Relaxed structures: NiFe

Biaxial strain was applied to NiFe in the (100) plane. Positive strain is tensile. The atoms and the rest of the lattice relaxed, so that the only stress is the imposed one.

NiFe (P4/mmm), -1.5% biaxial strain in the (100) plane, spin-polarized, relaxed in PBEsol (VASP):
{"group": "Pmmm", "cell": {"a": 2.43, "b": 2.489, "c": 3.48}, "sites": [["Fe", "1a", 0, 0, 0], ["Ni", "1h", 0.5, 0.5, 0.5]]}

NiFe (P4/mmm), +1.5% biaxial strain in the (100) plane, spin-polarized, relaxed in PBEsol (VASP):
{"group": "Pmmm", "cell": {"a": 2.449, "b": 2.504, "c": 3.586}, "sites": [["Fe", "1a", 0, 0, 0], ["Ni", "1h", 0.5, 0.5, 0.5]]}

NiFe (P4/mmm), +3% biaxial strain in the (100) plane, spin-polarized, relaxed in PBEsol (VASP):
{"group": "Pmmm", "cell": {"a": 2.433, "b": 2.541, "c": 3.639}, "sites": [["Fe", "1a", 0, 0, 0], ["Ni", "1h", 0.5, 0.5, 0.5]]}

NiFe (P4/mmm), +3% biaxial strain in the (100) plane, other dimensions held, spin-polarized, relaxed in PBEsol (VASP):
{"group": "Pmmm", "cell": {"a": 2.467, "b": 2.541, "c": 3.639}, "sites": [["Fe", "1a", 0, 0, 0], ["Ni", "1h", 0.5, 0.5, 0.5]]}
